HfCrAs (P-62m)

This crystal was built from HfCrP (P-62m) by replacing P by As.

Method
Our DFT code relaxed the cell in r2SCAN, with our DFT code's soft PAW datasets, plane waves to 500 eV, Gaussian smearing of 0.1 eV. A copy was also relaxed with the hybrid HSE06 (our DFT code), PBEsol (our DFT code) and the machine-learned potential MACE-MPA-0.

Computing times, on virtual CPUs of a shared AMD EPYC server
Method | k-points | One run
r2SCAN (our DFT code) | 6×6×10 | 90 s on 1 CPU
r2SCAN (VASP) | 6×6×10 | not given
PBEsol (our DFT code) | 6×6×10 | 59 s on 1 CPU
r2SCAN+rVV10 (our DFT code) | 6×6×10 | 45 s on 1 CPU
MGGAC (VASP) | 6×6×10 | not given
HSE06 (our DFT code) | 6×6×10 | 74 s on 8 CPUs
HSE03 (our DFT code) | 6×6×10 | 58 s on 12 CPUs
MACE-MPA-0 | n/a | under 1 s on 1 CPU
PBEsol+DMFT (w2dynamics) | 10×6×6 | not given
One run is the wall time to compute the 9-atom cell from scratch, at fixed geometry with those k-points, plus any analysis of its bands, orbitals and charges, which differs between methods. DMFT's k-points and times are for primitive cells, which can have fewer atoms, and one run covers its bands and all the iterations of its loop.

The properties listed below are for a state with no moment on Cr. HSE06 tends to make a metal's bands too wide and its moments too large, so a GGA is often nearer to measurement. The density of states is a broadened average over interpolated bands, and can be 20% or more from the value at the Fermi level itself.

Structure
The crystal is hexagonal, P-62m (No. 189), with a = 6.799 Å, c = 3.453 Å. Its sites are As 1a (0, 0, 0), 2d (1/3, 2/3, 1/2); Cr 3g (0, 0.2522, 1/2); Hf 3f (0, 0.5996, 0).

Properties
Method | Formation energy (eV/atom) | Volume per atom (Å³) | Bulk modulus (GPa) | Density of states within 0.4 eV of E_F (states/eV per atom)
r2SCAN | −0.569 | 15.36 | n/a | 0.75
HSE06 | −0.388 | 15.30 | n/a | 0.41
PBEsol | −0.641 | 15.05 | n/a | 0.74
MACE-MPA-0 | −0.598 | 15.75 | 160 | n/a

It has no band gap in r2SCAN, and the states at the Fermi level are mainly Cr d. It has none in HSE06 or HSE03 either. Dynamical mean-field theory (PBEsol+DMFT in w2dynamics; U = 4.5 eV and J = 0.7 eV on Cr d; a static U of 2 eV on As p) describes the paramagnet at 600 K. Such results depend on U and J, and some true Mott insulators stay metals. The paramagnet is a Fermi liquid. It has a mass enhancement of 1.4 and no large unscreened d moment.

Stability
At 0 K, MACE-MPA-0 finds no imaginary vibration in a supercell of 72 atoms.